Relaxed structures: Li2O

In strained Li2O, one Li atom in 16 was replaced by Zn or Cd. All runs used one cell of 24 atoms, in which the atoms and the lattice normal to the strained plane relaxed.

Zn substituting for Li in Li2O (R-3m), under +1.6% of biaxial strain in the (111) plane, 1 in 16, spin-polarized, relaxed in PBEsol (VASP):
{"group": "R3m", "cell": {"a": 6.589, "c": 16.409}, "sites": [["Li", "3a", 0, 0, 0.1249], ["Li", "3a", 0, 0, 0.625], ["Li", "3a", 0, 0, 0.875], ["Li", "9b", 0.0007, 0.5003, 0.8748], ["Li", "9b", 0.01, 0.505, 0.6223], ["Li", "9b", 0.1672, 0.3344, 0.7083], ["Li", "9b", 0.1712, 0.3424, 0.4618], ["O", "3a", 0, 0, 0.5074], ["O", "3a", 0, 0, 0.9987], ["O", "9b", 0.0027, 0.5013, 0.5003], ["O", "9b", 0.1734, 0.3468, 0.3303], ["Zn", "3a", 0, 0, 0.3758]]}

Cd substituting for Li in Li2O (R-3m), under +1.6% of biaxial strain in the (111) plane, 1 in 16, spin-polarized, relaxed in PBEsol (VASP):
{"group": "R3m", "cell": {"a": 6.589, "c": 17.781}, "sites": [["Cd", "3a", 0, 0, 0.3808], ["Li", "3a", 0, 0, 0.1254], ["Li", "3a", 0, 0, 0.6194], ["Li", "3a", 0, 0, 0.8789], ["Li", "9b", 0.0061, 0.503, 0.8761], ["Li", "9b", 0.0077, 0.5039, 0.6203], ["Li", "9b", 0.0078, 0.5039, 0.3668], ["Li", "9b", 0.1719, 0.3438, 0.4741], ["O", "3a", 0, 0, 0.5133], ["O", "3a", 0, 0, 0.9963], ["O", "9b", 0.004, 0.502, 0.5045], ["O", "9b", 0.1752, 0.3505, 0.3202]]}
